Relaxed structures: TiMoSi

One point defect at a time was put into TiMoSi: Mo-on-Si antisite; Mo-on-Ti antisite; N interstitial. The perfect cell has 24 atoms. Its lattice was held, and the atoms relaxed.

A neutral Mo-on-Si antisite in TiMoSi (Pnma), 24-atom cell, relaxed in r2SCAN:
24
Lattice="0 -6.6978 0 6.7288 0 0 0 3.3489 8.0552" pbc="T T T"
Mo 4.309 -5.861 0.484
Mo 4.278 -2.512 0.515
Si 1.711 -5.861 1.132
Si 1.697 -2.512 1.099
Ti 6.471 -4.152 1.281
Ti 6.471 -0.871 1.281
Ti 2.981 -4.142 2.737
Ti 2.981 -0.881 2.737
Si 5.046 -2.512 2.891
Mo 4.937 0.837 2.855
Mo 0.899 -2.512 3.5
Mo 0.956 0.837 3.54
Mo 5.824 -4.22 4.538
Mo 5.824 -0.803 4.538
Si 1.677 -4.161 5.162
Si 1.677 -0.862 5.162
Ti 3.676 -2.512 5.404
Ti 3.61 0.837 5.483
Ti 0.296 -2.512 6.692
Ti 0.336 0.837 6.7
Si 5.076 -0.813 6.928
Si 5.076 2.488 6.928
Mo 2.467 -0.843 7.537
Mo 2.467 2.518 7.537

A neutral Mo-on-Si antisite in TiMoSi (Pnma), 24-atom cell, relaxed in PBEsol:
24
Lattice="0 -6.6326 0 6.6998 0 0 0 3.3163 8.029" pbc="T T T"
Mo 4.291 -5.804 0.498
Mo 4.256 -2.487 0.517
Si 1.696 -5.804 1.13
Si 1.691 -2.487 1.096
Ti 6.439 -4.108 1.27
Ti 6.439 -0.867 1.27
Ti 2.965 -4.104 2.732
Ti 2.965 -0.871 2.732
Si 5.02 -2.487 2.876
Mo 4.917 0.829 2.857
Mo 0.891 -2.487 3.483
Mo 0.942 0.829 3.521
Mo 5.8 -4.177 4.525
Mo 5.8 -0.797 4.525
Si 1.673 -4.121 5.146
Si 1.673 -0.853 5.146
Ti 3.663 -2.487 5.38
Ti 3.601 0.829 5.463
Ti 0.299 -2.487 6.676
Ti 0.339 0.829 6.68
Si 5.058 -0.809 6.905
Si 5.058 2.467 6.905
Mo 2.461 -0.838 7.508
Mo 2.461 2.496 7.508

A neutral Mo-on-Ti antisite in TiMoSi (Pnma), 24-atom cell, relaxed in r2SCAN:
24
Lattice="0 -6.6978 0 6.7288 0 0 0 3.3489 8.0552" pbc="T T T"
Mo 4.275 -5.861 0.515
Mo 4.268 -2.512 0.523
Si 1.68 -5.861 1.133
Si 1.674 -2.512 1.125
Ti 6.421 -4.192 1.352
Ti 6.421 -0.831 1.352
Ti 3.062 -4.185 2.679
Ti 3.062 -0.838 2.679
Si 5.05 -2.512 2.906
Si 5.037 0.837 2.91
Mo 0.916 -2.512 3.517
Mo 0.909 0.837 3.51
Mo 5.815 -4.185 4.547
Mo 5.815 -0.838 4.547
Si 1.702 -4.194 5.141
Si 1.702 -0.83 5.141
Ti 3.68 -2.512 5.375
Mo 3.65 0.837 5.367
Ti 0.318 -2.512 6.698
Ti 0.317 0.837 6.707
Si 5.041 -0.826 6.932
Si 5.041 2.5 6.932
Mo 2.445 -0.834 7.537
Mo 2.445 2.509 7.537

A neutral Mo-on-Ti antisite in TiMoSi (Pnma), 24-atom cell, relaxed in PBEsol:
24
Lattice="0 -6.6326 0 6.6998 0 0 0 3.3163 8.029" pbc="T T T"
Mo 4.252 -5.804 0.518
Mo 4.247 -2.487 0.526
Si 1.671 -5.804 1.13
Si 1.667 -2.487 1.123
Ti 6.393 -4.151 1.344
Ti 6.393 -0.823 1.344
Ti 3.047 -4.145 2.675
Ti 3.047 -0.829 2.675
Si 5.027 -2.487 2.894
Si 5.013 0.829 2.899
Mo 0.908 -2.487 3.498
Mo 0.901 0.829 3.494
Mo 5.796 -4.146 4.538
Mo 5.796 -0.829 4.538
Si 1.694 -4.149 5.126
Si 1.694 -0.825 5.126
Mo 3.628 0.829 5.348
Ti 3.665 -2.487 5.357
Ti 0.317 -2.487 6.68
Ti 0.316 0.829 6.686
Si 5.022 -0.818 6.908
Si 5.022 2.476 6.908
Mo 2.441 -0.826 7.507
Mo 2.441 2.484 7.507

A neutral N interstitial in TiMoSi (Pnma), 24-atom cell, relaxed in r2SCAN:
25
Lattice="0 -6.6978 0 6.7288 0 0 0 3.3489 8.0552" pbc="T T T"
Mo 4.347 -5.86 0.428
Mo 4.347 -2.512 0.428
Si 1.724 -5.833 1.086
Si 1.724 -2.539 1.086
Ti 6.446 -4.186 1.251
Ti 6.505 -0.837 1.305
Ti 3.3 -4.186 2.39
Ti 3.132 -0.837 2.57
Si 5.161 -2.472 2.818
Si 5.161 0.797 2.818
Mo 1.025 -2.608 3.486
Mo 1.025 0.933 3.486
N 2.474 -4.186 4.11
Mo 5.811 -4.186 4.463
Mo 5.88 -0.837 4.47
Si 1.687 -0.837 5.094
Ti 3.585 -2.626 5.214
Ti 3.585 0.952 5.214
Si 1.38 -4.186 5.469
Ti 0.263 -2.407 6.758
Si 4.956 -0.837 6.769
Ti 0.263 0.732 6.758
Si 5.047 2.512 6.838
Mo 2.456 -0.837 7.463
Mo 2.503 2.512 7.568

A neutral N interstitial in TiMoSi (Pnma), 24-atom cell, relaxed in PBEsol:
25
Lattice="0 -6.6326 0 6.6998 0 0 0 3.3163 8.029" pbc="T T T"
Mo 4.328 -5.802 0.431
Mo 4.328 -2.488 0.431
Si 1.716 -5.775 1.087
Si 1.716 -2.516 1.087
Ti 6.415 -4.145 1.242
Ti 6.482 -0.829 1.293
Ti 3.295 -4.145 2.379
Ti 3.119 -0.829 2.566
Si 5.143 -2.442 2.805
Si 5.143 0.784 2.805
Mo 1.026 -2.594 3.475
Mo 1.026 0.936 3.475
N 2.464 -4.145 4.091
Mo 5.787 -4.145 4.45
Mo 5.858 -0.829 4.461
Si 1.672 -0.829 5.082
Ti 3.56 -2.606 5.189
Ti 3.56 0.947 5.189
Si 1.368 -4.145 5.463
Ti 0.256 -2.381 6.745
Si 4.928 -0.829 6.738
Ti 0.256 0.723 6.745
Si 5.027 2.487 6.811
Mo 2.451 -0.829 7.436
Mo 2.501 2.487 7.544
